Relaxed structures: GaBNP

In GaBNP, every Ga atom was replaced by Al or In. Each began in the structure of GaBNP, and the atoms and the lattice relaxed within its symmetry.

GaBNP (P3m1), unstable to distortion according to a learned potential, relaxed in r2SCAN+rVV10 (VASP):
{"group": "P3m1", "cell": {"a": 2.574, "c": 9.191}, "sites": [["B", "1b", "1/3", "2/3", 0.122], ["Ga", "1c", "2/3", "1/3", 0.7542], ["N", "1a", 0, 0, 0.1212], ["P", "1a", 0, 0, 0.5026]]}

GaBNP (P3m1), unstable to distortion according to a learned potential, relaxed in rev-vdW-DF2 (Quantum ESPRESSO):
{"group": "P3m1", "cell": {"a": 2.592, "c": 9.13}, "sites": [["B", "1b", "1/3", "2/3", 0.1223], ["Ga", "1c", "2/3", "1/3", 0.7565], ["N", "1a", 0, 0, 0.1216], ["P", "1a", 0, 0, 0.4996]]}

AlBNP (P3m1), unstable to distortion according to a learned potential, relaxed in r2SCAN+rVV10 (VASP) (doubtful: two programs disagree under rev-vdW-DF2):
{"group": "P3m1", "cell": {"a": 2.57, "c": 9.202}, "sites": [["Al", "1c", "2/3", "1/3", 0.7469], ["B", "1b", "1/3", "2/3", 0.1233], ["N", "1a", 0, 0, 0.1227], ["P", "1a", 0, 0, 0.5072]]}

InBNP (P3m1), unstable to distortion according to a learned potential, relaxed in r2SCAN+rVV10 (VASP):
{"group": "P3m1", "cell": {"a": 2.683, "c": 9.486}, "sites": [["B", "1b", "1/3", "2/3", 0.125], ["In", "1c", "2/3", "1/3", 0.7593], ["N", "1a", 0, 0, 0.1235], ["P", "1a", 0, 0, 0.4923]]}

AlBNP (P3m1), held on the lattice of GaBNP, relaxed in r2SCAN+rVV10 (VASP):
{"group": "P3m1", "cell": {"a": 2.575, "c": 9.19}, "sites": [["Al", "1c", "2/3", "1/3", 0.747], ["B", "1b", "1/3", "2/3", 0.1233], ["N", "1a", 0, 0, 0.1226], ["P", "1a", 0, 0, 0.5071]]}

AlBNP (P3m1), held on the lattice of GaBNP, relaxed in rev-vdW-DF2 (Quantum ESPRESSO):
{"group": "P3m1", "cell": {"a": 2.592, "c": 9.129}, "sites": [["Al", "1c", "2/3", "1/3", 0.7507], ["B", "1b", "1/3", "2/3", 0.1221], ["N", "1a", 0, 0, 0.1216], ["P", "1a", 0, 0, 0.5056]]}
